Relaxed structures: SiTeBr2

In SiTeBr2, every Te atom was replaced by S or Se. Each began in the structure of SiTeBr2, and the atoms and the lattice relaxed within its symmetry.

SiSBr2 (C2/m), unstable to distortion according to a learned potential, relaxed in rVV10:
{"group": "C2/m", "cell": {"a": 14.742, "b": 3.327, "c": 9.804, "beta": 117.94}, "sites": [["Br", "4i", 0.0517, 0.5, 0.8654], ["Br", "4i", 0.0933, 0, 0.5662], ["S", "4i", 0.2013, 0, 0.2378], ["Si", "4i", 0.1906, 0, 0.0181]]}

SiSeBr2 (C2/m), held on the lattice of SiTeBr2, relaxed in rVV10:
{"group": "C2/m", "cell": {"a": 15.122, "b": 3.425, "c": 9.802, "beta": 114.99}, "sites": [["Br", "4i", 0.062, 0.5, 0.8768], ["Br", "4i", 0.0896, 0, 0.5613], ["Se", "4i", 0.2026, 0, 0.2552], ["Si", "4i", 0.1935, 0, 0.0191]]}
